Tetragonal LiAg2Cd from first principles

The starting structure is that of LiAg (Pm-3m), with half of the Li replaced by Cd in one ordered arrangement.

PBEsol: plane-wave DFT (Quantum ESPRESSO), gave the structure
PET-MAD-S 1.6: machine-learned potential, relaxed for itself

Computing times, on virtual CPUs of a shared server
Method | k-points | One run
PBEsol (Quantum ESPRESSO) | 11×11×6 | 81 s on 2 CPUs
PET-MAD-S 1.6 | n/a | under 1 s on 1 CPU
One run is the wall time to compute the 4-atom cell from scratch, at fixed geometry with those k-points, plus any analysis of its bands, orbitals and charges, which differs between methods.

The density of states is a broadened average over interpolated bands, and can be 20% or more from the value at the Fermi level itself. The Fermi velocity is from interpolated bands, which at times puts it 10 to 20% too low.

Property | PBEsol | PET-MAD-S 1.6
Formation energy (eV/atom) | −0.148 | −0.137
Volume per atom (Å³) | 16.51 | 17.13
Bulk modulus (GPa) | n/a | 62
Density of states at E_F (states/eV per atom) | 0.31 | n/a
Highest phonon at Γ (cm⁻¹) | n/a | 338
Mean Fermi velocity (10⁵ m/s) | 10.3 | n/a

It has no band gap in PBEsol.

At 0 K, PBEsol in the program VASP finds no imaginary vibration at the zone centre.

The crystal is tetragonal (P4/mmm). Its primitive cell in extended XYZ format, in Å:
4
Lattice="3.205 0 0 0 3.205 0 0 0 6.4274" pbc="T T T"
Li 1.603 1.603 3.214
Ag 0 0 4.662
Ag 0 0 1.766
Cd 1.603 1.603 0